Relaxed structures: MgAs2

Superlattices of MgAs2 and MgP2 were built with (001) interfaces. Each has n planes of As and then n of P, and n was varied. Each stands free: its atoms and lattice relaxed, so the two kinds of layer share one in-plane lattice. The two pure crystals are given unstrained, in the same structure.

MgAs2 (I4122), relaxed in HSE06 (VASP):
{"group": "I4_122", "cell": {"a": 7.924, "c": 4.592}, "sites": [["As", "8f", 0.0571, 0.25, 0.625], ["Mg", "4a", 0, 0, 0]]}

MgAs2 (I4122), relaxed in PBEsol (VASP):
{"group": "I4_122", "cell": {"a": 7.86, "c": 4.602}, "sites": [["As", "8f", 0.0532, 0.25, 0.625], ["Mg", "4a", 0, 0, 0]]}

MgAs2 (I4122), relaxed in SG4 (VASP):
{"group": "I4_122", "cell": {"a": 7.823, "c": 4.588}, "sites": [["As", "8f", 0.0524, 0.25, 0.625], ["Mg", "4a", 0, 0, 0]]}

MgAs2 (I4122), relaxed in HSEsol (VASP):
{"group": "I4_122", "cell": {"a": 7.849, "c": 4.571}, "sites": [["As", "8f", 0.0562, 0.25, 0.625], ["Mg", "4a", 0, 0, 0]]}

MgAs2 (I4122), relaxed in LDA (SIESTA):
{"group": "I4_122", "cell": {"a": 7.807, "c": 4.612}, "sites": [["As", "8f", 0.0506, 0.25, 0.625], ["Mg", "4a", 0, 0, 0]]}

MgAsP (I212121), 1 + 1 superlattice, relaxed in PBEsol (VASP):
{"group": "I2_12_12_1", "cell": {"a": 4.484, "b": 7.403, "c": 8.065}, "sites": [["As", "4b", 0.25, 0.0476, 0], ["Mg", "4a", 0.1297, 0.5, 0.25], ["P", "4c", 0, 0.25, 0.8233]]}

MgAsP (I212121), 1 + 1 superlattice, relaxed in r2SCAN (VASP):
{"group": "I2_12_12_1", "cell": {"a": 4.492, "b": 7.524, "c": 8.07}, "sites": [["As", "4b", 0.25, 0.053, 0], ["Mg", "4a", 0.1325, 0.5, 0.25], ["P", "4c", 0, 0.25, 0.8235]]}

MgAsP (I212121), 1 + 1 superlattice, relaxed in SG4 (VASP):
{"group": "I2_12_12_1", "cell": {"a": 4.459, "b": 7.252, "c": 8.143}, "sites": [["As", "4b", 0.25, 0.0417, 0], ["Mg", "4a", 0.1253, 0.5, 0.25], ["P", "4c", 0, 0.25, 0.8269]]}

MgAsP (I212121), 1 + 1 superlattice, relaxed in HSEsol (VASP):
{"group": "I2_12_12_1", "cell": {"a": 4.465, "b": 7.453, "c": 7.992}, "sites": [["As", "4b", 0.25, 0.0528, 0], ["Mg", "4a", 0.1314, 0.5, 0.25], ["P", "4c", 0, 0.25, 0.8233]]}

MgAsP (I212121), 1 + 1 superlattice, relaxed in LDA (SIESTA):
{"group": "I2_12_12_1", "cell": {"a": 4.488, "b": 7.217, "c": 8.121}, "sites": [["As", "4b", 0.25, 0.0385, 0], ["Mg", "4a", 0.125, 0.5, 0.25], ["P", "4c", 0, 0.25, 0.8259]]}

MgAsP (C222), 2 + 2 superlattice, relaxed in PBEsol (VASP):
{"group": "C222", "cell": {"a": 10.945, "b": 10.955, "c": 4.485}, "sites": [["As", "8l", 0.1565, 0.4003, 0.372], ["Mg", "2b", 0, 0.5, 0], ["Mg", "2d", 0, 0, 0.5], ["Mg", "4k", 0.25, 0.25, 0.7748], ["P", "8l", 0.1552, 0.0883, 0.1201]]}

MgAsP (C222), 2 + 2 superlattice, relaxed in r2SCAN (VASP):
{"group": "C222", "cell": {"a": 11.035, "b": 11.035, "c": 4.489}, "sites": [["As", "8l", 0.1573, 0.4017, 0.3715], ["Mg", "2b", 0, 0.5, 0], ["Mg", "2d", 0, 0, 0.5], ["Mg", "4k", 0.25, 0.25, 0.7728], ["P", "8l", 0.1568, 0.0874, 0.1199]]}

MgAsP (C222), 2 + 2 superlattice, relaxed in SG4 (VASP):
{"group": "C222", "cell": {"a": 10.898, "b": 10.91, "c": 4.467}, "sites": [["As", "8l", 0.1563, 0.3999, 0.3722], ["Mg", "2b", 0, 0.5, 0], ["Mg", "2d", 0, 0, 0.5], ["Mg", "4k", 0.25, 0.25, 0.776], ["P", "8l", 0.1548, 0.0885, 0.1201]]}

MgP2 (I4122), relaxed in PBEsol (VASP):
{"group": "I4_122", "cell": {"a": 7.624, "c": 4.364}, "sites": [["Mg", "4a", 0, 0, 0], ["P", "8f", 0.0708, 0.25, 0.625]]}

MgP2 (I4122), relaxed in SG4 (VASP):
{"group": "I4_122", "cell": {"a": 7.597, "c": 4.342}, "sites": [["Mg", "4a", 0, 0, 0], ["P", "8f", 0.0705, 0.25, 0.625]]}

MgP2 (I4122), relaxed in HSEsol (VASP):
{"group": "I4_122", "cell": {"a": 7.611, "c": 4.35}, "sites": [["Mg", "4a", 0, 0, 0], ["P", "8f", 0.0724, 0.25, 0.625]]}
